Magnetic moments of Na3Fe2ZnF9 (P4/mmm)

The starting structure is that of K3MgCu2F9 (P4/mmm), with Cu replaced by Fe, K replaced by Na, and Mg replaced by Zn.

Method
VASP relaxed the atoms and the lattice in PBE+U, with PBE PAW potentials (F, Na_pv, Fe_pv, Zn), a 520 eV cutoff, Gaussian smearing of 0.05 eV, U = 5.3 eV on Fe d and 6×6×2 k-points along the computed cell's own vectors. r2SCAN was run once at that geometry, with no U, from the same starting spins. The spins are collinear and spin–orbit coupling is left out, so no moment has an orbital part. An atom's moment is the part within a sphere round it, so the atoms' moments needn't add up to the cell's. In a test, such moments on V to Ni lay typically 0.2 to 0.4 μB from measured ordered moments. In a test, a search of spin orders like the one below ended with antiparallel spins for three in four known antiferromagnets, and with parallel ones for seven in eight ferromagnets.

Computing times, on virtual CPUs of a shared Intel Xeon server
Method | k-points | Work | Runs | Total CPU time
PBE+U (VASP) | 6×6×2 | 1 cell of 15 atoms, relaxed | 6 | 85 min
r2SCAN (VASP) | 6×6×2 | 1 cell of 15 atoms, fixed geometry | 1 | 88 min
A total includes any relaxation, mostly from another method's geometry, and further runs for band edges, spin states, other properties or references, whose cells and meshes can differ.

A machine-learned potential finds that the relaxed structure, once disturbed, distorts and gains about 37 meV per atom or more. The PBE+U formation energy is against the pure elements, each relaxed by the same method but with no U on Fe. It includes the fitted corrections of Wang et al. (2021) that the Materials Project uses: −0.462 eV for each F and −2.256 eV for each Fe. In a test on known compounds, such values lay typically 0.05 eV per atom from measured enthalpies, and over 0.18 in one case of ten. It doesn't show whether the crystal is stable against other compounds.

Structure
The crystal is tetragonal (P4/mmm). Its 15-atom cell in JSON:
{"lattice_angstrom": [[4.1355, 0.0, 0.0], [0.0, 4.1355, 0.0], [0.0, 0.0, 12.1045]], "species": ["F", "F", "F", "F", "F", "F", "F", "F", "F", "Na", "Na", "Na", "Fe", "Fe", "Zn"], "fractional": [[0.5, 0.0, 0.0], [0.5, 0.0, 0.3331], [0.5, 0.0, 0.6669], [0.5, 0.5, 0.8344], [0.5, 0.5, 0.1656], [0.5, 0.5, 0.5], [0.0, 0.5, 0.0], [0.0, 0.5, 0.3331], [0.0, 0.5, 0.6669], [0.0, 0.0, 0.8319], [0.0, 0.0, 0.1681], [0.0, 0.0, 0.5], [0.5, 0.5, 0.3327], [0.5, 0.5, 0.6673], [0.5, 0.5, 0.0]]}

Spin moments in μB, in the same order of atoms:
PBE+U: 0.00 0.04 −0.04 −0.02 0.02 0.00 0.00 0.04 −0.04 0.00 0.00 0.00 3.78 −3.78 0.00
r2SCAN: 0.00 −0.08 0.05 0.04 −0.03 0.01 0.00 −0.08 0.05 0.00 0.00 0.00 −3.70 3.69 0.00

Results
Property | Method and value
Net spin moment of the 15-atom cell | PBE+U gives 0.00 μB, r2SCAN gives 0.01 μB
Formation energy | PBE+U gives −2.685 eV/atom
Volume | PBE+U gives 13.80 Å³ per atom

In PBE+U the state given has antiparallel spins that cancel, and a gap at the computed k-points. Its spins started with sizes of 5 μB on Fe. The crystal was first relaxed from a start with parallel spins, and one other pattern of signs was then tried at that geometry. That lay 6 meV per atom of Fe below the first state, so it was relaxed in its turn and is the one given. The first had parallel spins, with a net moment of 8.00 μB for this cell. So small a difference leaves the true order open. The relaxation kept the symmetry of the atoms and their starting spins. Any distortions of under 0.02 Å were then averaged out.